Sr2TiIrO6 (P4/mbm)

This crystal was derived from Sr2TiRuO6 (I4/m; itself made from SrTiO3 by substitution) by replacing Ru by Ir, then rearranging the Ti and Ir atoms into a pattern of space group P4/mbm.

The geometry is from PBE (Quantum ESPRESSO, 45 Ry cutoff) under symmetry constraints. Values from the machine-learned potential MACE-MPA-0 follow a separate relaxation.

Computing times, on virtual CPUs of a shared server
Method | k-points | One run
PBE (Quantum ESPRESSO) | 5×5×4 | 2.6 min on 8 CPUs
r2SCAN (VASP) | 5×5×4 | not given
MACE-MPA-0 | n/a | 1 s on 1 CPU
One run is the wall time to compute the 20-atom cell from scratch, at fixed geometry with those k-points, plus any analysis of its bands, orbitals and charges, which differs between methods.

The density of states is a broadened average over interpolated bands, and can be 20% or more from the value at the Fermi level itself. A review of the runs doubts the density of states, as the average over energy may be far from the value at the Fermi level itself, and can even change the other way.

data_Sr2TiIrO6
_symmetry_space_group_name_H-M 'P4/mbm'
_symmetry_Int_Tables_number 127
_cell_length_a 5.573
_cell_length_b 5.573
_cell_length_c 7.949
_cell_angle_alpha 90
_cell_angle_beta 90
_cell_angle_gamma 90
loop_
_atom_site_label
_atom_site_fract_x
_atom_site_fract_y
_atom_site_fract_z
O1 0.2383 0.2617 0.5
O2 0.3139 0.1861 0
O3 0 0 0.2534
Ti1 0 0 0.5
Ir1 0 0 0
Sr1 0 0.5 0.2579

Property | Method and value
Formation energy (eV/atom) | PBE gives −2.380, MACE-MPA-0 gives −2.529
Volume per atom (Å³) | PBE gives 12.35, MACE-MPA-0 gives 12.45
Bulk modulus (GPa) | MACE-MPA-0 gives 162
Density of states within 0.4 eV of E_F (states/eV per atom) | PBE gives 0.33

It has no band gap in PBE, and the states at the Fermi level are mainly Ir d and O p.

At 0 K, MACE-MPA-0 finds no imaginary vibration in a supercell of 80 atoms. In PBE another ordering, of space group I4/m, lies 11 meV/atom lower.